Computed properties of Y2RuTe (R-3m)

This crystal was modelled from Y2PtTe (R-3m) by replacing Pt by Ru.

Structure relaxed by r2SCAN in a DFT program. Relaxed separately: the hybrid HSE06.

Computing times, on virtual CPUs of a shared AMD EPYC server
Method | k-points | One run
r2SCAN | 11×11×11 | 47 s on 1 CPU
HSE06 | 9×9×9 | 42 s on 8 CPUs
One run is the wall time to compute the 4-atom cell from scratch, at fixed geometry with those k-points, plus any analysis of its bands, orbitals and charges, which differs between methods.

A machine-learned potential finds that this structure, once disturbed, distorts and gains at least 131 meV per atom. HSE06 tends to make a metal's bands too wide and its moments too large, so a GGA is often nearer to measurement.

Trigonal, R-3m (No. 166, hexagonal axes), with a = 4.084 Å, c = 21.775 Å
Y 6c (0, 0, 0.2631)
Te 3b (0, 0, 1/2)
Ru 3a (0, 0, 0)

Property | Method and value
Formation energy (eV/atom) | r2SCAN gives −0.767, HSE06 gives −0.787
Volume per atom (Å³) | r2SCAN gives 26.21, HSE06 gives 25.89

It has no band gap in r2SCAN, and the states at the Fermi level are mainly Ru d. It has none in HSE06 either.

At 0 K, r2SCAN finds no imaginary vibration at the zone centre, though PBEsol in a DFT program finds almost no stiffness against one strain.